Relaxed structures: HfTa2C3

In HfTa2C3, every Hf atom was replaced by Ti, V, Zr or Nb. Each began in the structure of HfTa2C3, and the atoms and the lattice relaxed within its symmetry.

TiTa2C3 (P-3m1), held on the lattice of HfTa2C3, relaxed in r2SCAN (VASP):
{"group": "P-3m1", "cell": {"a": 3.196, "c": 7.819}, "sites": [["C", "1b", 0, 0, 0.5], ["C", "2d", "1/3", "2/3", 0.8341], ["Ta", "2d", "1/3", "2/3", 0.3296], ["Ti", "1a", 0, 0, 0]]}

TiTa2C3 (P-3m1), held on the lattice of HfTa2C3, relaxed in PBE (GPAW):
{"group": "P-3m1", "cell": {"a": 3.206, "c": 7.85}, "sites": [["C", "1b", 0, 0, 0.5], ["C", "2d", "1/3", "2/3", 0.8345], ["Ta", "2d", "1/3", "2/3", 0.3295], ["Ti", "1a", 0, 0, 0]]}
